Tetragonal Ru2NiGa from first principles

Ru2NiGa was modelled from Ir2NiGa (P4/mmm) by replacing Ir by Ru.

Method
Structure relaxed by PBEsol in our DFT code. Relaxed separately: the hybrid HSE06 (our DFT code) and the machine-learned potential PET-OMat-S.

Computing times, on virtual CPUs of a shared AMD EPYC server
Method | k-points | One run
PBEsol (our DFT code) | 10×10×13 | 21 s on 1 CPU
r2SCAN (our DFT code) | 10×10×13 | 19 s on 1 CPU
OFR2 (VASP) | 10×10×13 | not given
HSE06 (our DFT code) | 8×8×11 | 41 s on 4 CPUs
RPA@r2SCAN (VASP) | n/a | not given
PET-OMat-S | n/a | under 1 s on 1 CPU
One run is the wall time to compute the 4-atom cell from scratch, at fixed geometry with those k-points, plus any analysis of its bands, orbitals and charges, which differs between methods. The RPA's time for a cell covers about twenty starts of its program, on the primitive cell and several k-meshes, which count as one run.

A machine-learned potential finds that this structure, once disturbed, distorts and gains at least 10 meV per atom. PBEsol: This metal's phonons change too much with the k-mesh or smearing to give. The properties listed below are for a state with no moment on Ni. HSE06 tends to make a metal's bands too wide and its moments too large, so a GGA is often nearer to measurement. The density of states is a broadened average over interpolated bands, and can be 20% or more from the value at the Fermi level itself.

Structure
The crystal is tetragonal (P4/mmm). Its primitive cell in JSON:
{"lattice_angstrom": [[4.1317, 0.0, 0.0], [0.0, 4.1317, 0.0], [0.0, 0.0, 2.96]], "species": ["Ni", "Ga", "Ru", "Ru"], "fractional": [[0.0, 0.0, 0.0], [0.5, 0.5, 0.0], [0.0, 0.5, 0.5], [0.5, 0.0, 0.5]]}

Properties
Formation energy (eV/atom): PBEsol gives −0.049, HSE06 gives −0.099, PET-OMat-S gives −0.024
Volume per atom (Å³): PBEsol gives 12.63, HSE06 gives 12.63, PET-OMat-S gives 13.10
Bulk modulus (GPa): PBEsol gives 256, HSE06 gives 259, PET-OMat-S gives 223
Density of states at E_F (states/eV per atom): PBEsol gives 0.96, HSE06 gives 0.55
Shear modulus (GPa): PBEsol gives 111, HSE06 gives 131, PET-OMat-S gives 95

It has no band gap in PBEsol, and the states at the Fermi level are mainly Ru d and Ni d. It has none in HSE06 either.

Stability
At 0 K, PBEsol finds no imaginary vibration at the zone centre, though PBEsol in the program VASP finds a vibration that is very soft or unstable. The RPA's numerical error is about 5 meV per atom in a crystal with a clear gap and 15 in one without, or at times three times that, so it doesn't resolve smaller differences. Its formation energies count from magnetic elements whose own energies can be 0.1 to 0.2 eV per atom off. In RPA@r2SCAN (VASP), at the PBEsol geometry and so with some strain energy, this crystal's formation energy from the elements is −0.085 eV/atom.